Relaxed structures: MnNiO2

In MnNiO2, every Mn atom was replaced by Co, Cu or Cd. Each began in the structure of MnNiO2, and the atoms and the lattice relaxed within its symmetry.

MnNiO2 (P2/m), spin-polarized, relaxed in PBE (VASP):
{"group": "P2/m", "cell": {"a": 3.025, "b": 3.089, "c": 4.296, "beta": 90.55}, "sites": [["Mn", "1h", 0.5, 0.5, 0.5], ["Ni", "1a", 0, 0, 0], ["O", "1c", 0, 0, 0.5], ["O", "1e", 0.5, 0.5, 0]]}

MnNiO2 (P2/m), spin-polarized, relaxed in LAK (VASP):
{"group": "P2/m", "cell": {"a": 3.058, "b": 3.078, "c": 4.36, "beta": 90.34}, "sites": [["Mn", "1h", 0.5, 0.5, 0.5], ["Ni", "1a", 0, 0, 0], ["O", "1c", 0, 0, 0.5], ["O", "1e", 0.5, 0.5, 0]]}

CoNiO2 (P2/m), spin-polarized, relaxed in PBE (VASP):
{"group": "P2/m", "cell": {"a": 3.032, "b": 2.896, "c": 4.253, "beta": 90.13}, "sites": [["Co", "1h", 0.5, 0.5, 0.5], ["Ni", "1a", 0, 0, 0], ["O", "1c", 0, 0, 0.5], ["O", "1e", 0.5, 0.5, 0]]}

CuNiO2 (Pmmm), spin-polarized, unstable to distortion according to a learned potential, relaxed in PBE (VASP):
{"group": "Pmmm", "cell": {"a": 2.979, "b": 2.983, "c": 4.223}, "sites": [["Cu", "1h", 0.5, 0.5, 0.5], ["Ni", "1a", 0, 0, 0], ["O", "1c", 0, 0, 0.5], ["O", "1f", 0.5, 0.5, 0]]}

CdNiO2 (Pmmm), spin-polarized, unstable to distortion according to a learned potential, relaxed in PBE (VASP):
{"group": "Pmmm", "cell": {"a": 3.212, "b": 3.214, "c": 4.544}, "sites": [["Cd", "1h", 0.5, 0.5, 0.5], ["Ni", "1a", 0, 0, 0], ["O", "1c", 0, 0, 0.5], ["O", "1f", 0.5, 0.5, 0]]}

CdNiO2 (started in Pmmm), spin-polarized, unstable to distortion according to a learned potential, relaxed in LAK (VASP):
{"group": "P4/mmm", "cell": {"a": 3.221, "c": 4.552}, "sites": [["Cd", "1d", 0.5, 0.5, 0.5], ["Ni", "1a", 0, 0, 0], ["O", "1b", 0, 0, 0.5], ["O", "1c", 0.5, 0.5, 0]]}

CuNiO2 (P2/m), held on the lattice of MnNiO2, spin-polarized, relaxed in PBE (VASP):
{"group": "P2/m", "cell": {"a": 3.025, "b": 3.089, "c": 4.296, "beta": 90.55}, "sites": [["Cu", "1h", 0.5, 0.5, 0.5], ["Ni", "1a", 0, 0, 0], ["O", "1c", 0, 0, 0.5], ["O", "1e", 0.5, 0.5, 0]]}
